Relaxed structures: SrAu2Cu

Films of SrAu2Cu were cut with (10-10) or (11-20) faces. Each has the bulk's composition, and bare surfaces. Indices refer to the conventional cell of the ordered crystal (R-3m). The in-plane lattice was held at the bulk's, and all atoms relaxed.

The (10-10) surface of SrAu2Cu (R-3m), 10.2 Å film, relaxed in r2SCAN:
32
Lattice="4.4563 0 0 0 15.811 0 0 0 21.9526" pbc="T T F"
Cu 2.228 0.943 6.628
Au 2.228 7.262 6.623
Au 2.228 14.124 6.721
Sr 2.228 10.681 6.801
Au 0 1.778 7.564
Sr 0 5.222 7.688
Au 0 8.689 7.751
Cu 0 13.275 7.869
Au 2.228 3.089 8.713
Cu 2.228 8 9.079
Au 2.228 12.53 9.183
Sr 2.228 15.7 9.294
Cu 0 2.737 10.109
Au 0 7.285 10.282
Sr 0 10.536 10.509
Au 0 13.695 10.506
Au 2.228 2.116 11.447
Sr 2.228 5.275 11.444
Au 2.228 8.526 11.67
Cu 2.228 13.074 11.843
Sr 0 0.111 12.658
Au 0 3.281 12.77
Cu 0 7.811 12.874
Au 0 12.722 13.24
Cu 2.228 2.536 14.083
Au 2.228 7.122 14.202
Sr 2.228 10.589 14.264
Au 2.228 14.033 14.388
Au 0 1.687 15.232
Sr 0 5.13 15.152
Au 0 8.549 15.33
Cu 0 14.868 15.325

The (10-10) surface of SrAu2Cu (R-3m), 10.2 Å film, relaxed in PBEsol:
32
Lattice="4.4303 0 0 0 15.5815 0 0 0 21.9526" pbc="T T F"
Cu 2.215 0.941 6.675
Au 2.215 7.182 6.655
Sr 2.215 10.509 6.831
Au 2.215 13.922 6.765
Au 0 1.756 7.597
Sr 0 5.141 7.725
Au 0 8.517 7.756
Cu 0 13.086 7.894
Au 2.215 3.021 8.719
Cu 2.215 7.937 9.093
Au 2.215 12.351 9.188
Sr 2.215 15.469 9.318
Cu 0 2.723 10.121
Au 0 7.195 10.287
Sr 0 10.371 10.508
Au 0 13.462 10.514
Au 2.215 2.119 11.438
Sr 2.215 5.211 11.444
Au 2.215 8.387 11.666
Cu 2.215 12.859 11.832
Sr 0 0.112 12.634
Au 0 3.23 12.764
Cu 0 7.644 12.86
Au 0 12.561 13.233
Cu 2.215 2.495 14.059
Au 2.215 7.064 14.196
Sr 2.215 10.44 14.228
Au 2.215 13.826 14.355
Sr 0 5.072 15.121
Au 0 1.659 15.188
Au 0 8.399 15.298
Cu 0 14.64 15.278

The (11-20) surface of SrAu2Cu (R-3m), 11.1 Å film, relaxed in r2SCAN:
20
Lattice="7.3657 -0.0326 0 -1.9492 5.5314 0 0 0 21.8608" pbc="T T F"
Au 4.992 0.55 6.486
Sr 2.708 2.749 6.513
Au 0.424 4.949 6.486
Cu -0.975 2.766 6.598
Sr 0 0 8.653
Cu 3.683 -0.016 8.706
Au 4.991 2.305 8.736
Au 0.425 3.194 8.736
Au 5.028 0.481 10.93
Sr 2.708 2.749 10.93
Cu -0.975 2.766 10.93
Au 0.389 5.018 10.93
Au 4.991 2.305 13.125
Au 0.425 3.194 13.125
Sr 0 0 13.208
Cu 3.683 -0.016 13.155
Sr 2.708 2.749 15.348
Cu -0.975 2.766 15.263
Au 4.992 0.55 15.375
Au 0.424 4.949 15.375

The (11-20) surface of SrAu2Cu (R-3m), 11.1 Å film, relaxed in PBEsol:
20
Lattice="7.2902 -0.0003 0 -1.9052 5.4671 0 0 0 21.8608" pbc="T T F"
Au 4.933 0.569 6.508
Au 0.452 4.898 6.508
Cu -0.953 2.734 6.61
Sr 2.692 2.733 6.552
Sr 0 0 8.666
Cu 3.645 0 8.718
Au 4.969 2.286 8.747
Au 0.416 3.18 8.747
Au 4.967 0.504 10.93
Cu -0.953 2.734 10.93
Sr 2.692 2.733 10.93
Au 0.418 4.963 10.93
Cu 3.645 0 13.143
Au 4.969 2.286 13.114
Au 0.416 3.18 13.114
Sr 0 0 13.195
Cu -0.953 2.734 15.251
Sr 2.692 2.733 15.309
Au 4.933 0.569 15.353
Au 0.452 4.898 15.353
